Hexagonal WTiCrC3 from first principles

This crystal was built from WMoCrC3 (P3m1; itself made from MoC by substitution) by replacing Mo by Ti, then rearranging the Ti and W atoms into a pattern of space group P-6m2.

How was it computed?
Structure relaxed by PBEsol in our DFT code. Also run on that structure: the hybrid HSE06 (our DFT code). Relaxed separately: the machine-learned potential PET-OMat-S.

Computing times, on virtual CPUs of a shared AMD EPYC server
Method | k-points | One run
PBEsol (our DFT code) | 13×13×2 | 77 s on 1 CPU
r2SCAN (VASP) | 13×13×2 | not given
r2SCAN-L (VASP) | 13×13×2 | not given
HSE06 (our DFT code) | 12×12×2 | 2.4 min on 8 CPUs
PET-OMat-S | n/a | under 1 s on 1 CPU
One run is the wall time to compute the 12-atom cell from scratch, at fixed geometry with those k-points, plus any analysis of its bands, orbitals and charges, which differs between methods.

The formation energy's elemental references include diamond-cubic C. HSE06 tends to make a metal's bands too wide and its moments too large, so a GGA is often nearer to measurement. The density of states is a broadened average over interpolated bands, and can be 20% or more from the value at the Fermi level itself. The spins were started parallel, and another order may lie lower.

Where are the atoms?
data_WTiCrC3
_symmetry_space_group_name_H-M 'P-6m2'
_symmetry_Int_Tables_number 187
_cell_length_a 2.861
_cell_length_b 2.861
_cell_length_c 16.272
_cell_angle_alpha 90
_cell_angle_beta 90
_cell_angle_gamma 120
loop_
_atom_site_label
_atom_site_fract_x
_atom_site_fract_y
_atom_site_fract_z
C1 0 0 0.4239
C2 0 0 0.0735
C3 0 0 0.2511
Cr1 0.6667 0.3333 0.5
Cr2 0.6667 0.3333 0
Ti1 0.6667 0.3333 0.1622
W1 0.6667 0.3333 0.3346

What does the calculation predict?
Property | PBEsol | HSE06 | PET-OMat-S
Formation energy (eV/atom) | −0.147 | n/a | −0.135
Spin moment per atom (μB) | 0.09 | 0.22 | n/a
Volume per atom (Å³) | 9.61 | n/a | 9.79
Bulk modulus (GPa) | 320 | n/a | 291
Density of states within 0.4 eV of E_F (states/eV per atom) | 0.53 | 0.25 | n/a
Shear modulus (GPa) | 171 | n/a | 190

It has no band gap in PBEsol, and the states at the Fermi level are mainly Ti d and Cr d. It has none in HSE06 either.

What is known of its stability?
At 0 K, PET-OMat-S finds no imaginary vibration in a supercell of 48 atoms.